Relaxed structures: Ta2W2GeSi7

One point defect at a time was put into Ta2W2GeSi7: Si vacancy (site 2 of 7); Si vacancy (site 3 of 7); Si vacancy (site 4 of 7). The perfect cell has 24 atoms. Its lattice was held, and the atoms relaxed.

Ta2W2GeSi7 (Imm2), relaxed in PBE (GPAW):
{"group": "Imm2", "cell": {"a": 4.632, "b": 4.633, "c": 16.148}, "sites": [["Ge", "2a", 0, 0, 0.1664], ["Si", "2a", 0, 0, 0.335], ["Si", "2a", 0, 0, 0.6675], ["Si", "2a", 0, 0, 0.8334], ["Si", "2b", 0, 0.5, 0.0814], ["Si", "2b", 0, 0.5, 0.4166], ["Si", "2b", 0, 0.5, 0.5817], ["Si", "2b", 0, 0.5, 0.9165], ["Ta", "2a", 0, 0, 0.5004], ["Ta", "2b", 0, 0.5, 0.7511], ["W", "2a", 0, 0, 0.9982], ["W", "2b", 0, 0.5, 0.2518]]}

A neutral Si vacancy (site 2 of 7) in Ta2W2GeSi7 (Imm2), 24-atom cell, relaxed in PBE (GPAW):
23
Lattice="-4.633 4.632 0 -4.633 -4.632 0 -2.3165 -2.316 8.0738" pbc="T T T"
Si -6.949 0 1.207
Si -4.633 -2.316 1.319
Si -2.316 0 1.319
Si -4.633 2.316 1.35
Si -6.945 -2.307 2.7
Ge -9.253 0.004 2.685
Ge -4.646 -0.004 2.685
Si -6.954 2.307 2.7
W -6.949 -4.632 4.047
W -6.949 0 4.04
Ta -9.266 -2.316 4.065
Ta -4.633 -2.316 4.066
Si -4.633 -4.624 5.412
Si -6.964 -2.314 5.42
Si -4.633 -0.008 5.412
Si -6.935 2.314 5.42
Si -6.949 -4.632 6.737
Si -4.633 -2.316 6.712
Si -6.949 0 6.731
W -6.863 -2.311 8.073
W -2.403 -2.321 8.073
Ta -9.261 -0.001 8.068
Ta -4.638 0.001 8.068

A neutral Si vacancy (site 3 of 7) in Ta2W2GeSi7 (Imm2), 24-atom cell, relaxed in PBE (GPAW):
23
Lattice="-4.633 4.632 0 -4.633 -4.632 0 -2.3165 -2.316 8.0738" pbc="T T T"
Ta -6.951 -2.307 0.013
Ta -6.948 2.307 0.013
Si -4.633 -2.316 1.307
Si -2.316 0 1.345
Si -4.633 2.316 1.313
Ge -9.127 -0.006 2.612
Ge -4.772 0.006 2.612
Si -6.954 -2.338 2.713
Si -2.312 -2.294 2.713
W -6.949 -4.632 4.044
Ta -9.266 -2.316 4.086
Ta -4.633 -2.316 4.06
W -6.949 0 4.143
Si -4.659 -4.636 5.406
Si -6.956 -2.324 5.392
Si -2.31 -2.308 5.392
Si -4.607 0.004 5.406
Si -6.949 -4.632 6.726
Si -4.633 -2.316 6.724
Si -6.949 0 6.717
Si -9.266 -2.316 6.81
W -6.86 -2.315 8.013
W -2.406 -2.317 8.013

A neutral Si vacancy (site 4 of 7) in Ta2W2GeSi7 (Imm2), 24-atom cell, relaxed in PBE (GPAW):
23
Lattice="-4.633 4.632 0 -4.633 -4.632 0 -2.3165 -2.316 8.0738" pbc="T T T"
Ta -6.949 -2.316 0.006
Ta -2.316 -2.316 0.014
Si -4.63 -2.314 1.318
Si -6.946 -0.023 1.349
Si -2.32 0.023 1.349
Si -4.636 2.314 1.318
Ge -4.633 -4.632 2.693
Si -2.316 -2.316 2.69
Ge -4.633 0 2.685
Ta -9.26 -2.322 4.041
Ta -4.639 -2.31 4.041
W -2.322 -0.096 4.098
W -6.944 0.096 4.098
Si -6.949 -2.316 5.296
Si -4.633 -4.632 5.411
Si -2.316 -2.316 5.397
Si -4.633 0 5.436
Si -6.946 -4.625 6.728
Si -9.257 -2.309 6.724
Si -4.642 -2.323 6.724
Si -6.953 -0.007 6.728
W -6.949 -2.316 8.009
W -2.316 -2.316 8.029
